Sb2Se (I41/amd)

This crystal was derived from As2Se (I41/amd) by replacing As by Sb.

Method
The geometry is from PBEsol (VASP, 450 eV cutoff) under symmetry constraints. Values from the machine-learned potential PET-OMAD-S follow a separate relaxation.

Computing times, on virtual CPUs of a shared server
Method | k-points | One run
PBEsol (VASP) | 9×9×9 | 85 s on 1 CPU
PET-OMAD-S | n/a | 1 s on 1 CPU
One run is the wall time to compute the 6-atom cell from scratch, at fixed geometry with those k-points, plus any analysis of its bands, orbitals and charges, which differs between methods.

Properties
Formation energy (eV/atom): PBEsol gives −0.090, PET-OMAD-S gives −0.074
Volume per atom (Å³): PBEsol gives 27.96, PET-OMAD-S gives 27.86
Bulk modulus (GPa): PET-OMAD-S gives 55

It has no band gap in PBEsol.

Stability
At 0 K, PET-OMAD-S finds no imaginary vibration in a supercell of 48 atoms.

Structure
The crystal is tetragonal (I41/amd). Its primitive cell in extended XYZ format, in Å:
6
Lattice="-3.8889 3.8889 2.773 3.8889 -3.8889 2.773 3.8889 3.8889 -2.773" pbc="T T T"
Sb 0 5.833 0.693
Sb 0 1.944 0.693
Sb 1.944 3.889 2.08
Sb -1.944 3.889 2.08
Se 0 0 2.773
Se 3.889 0 1.386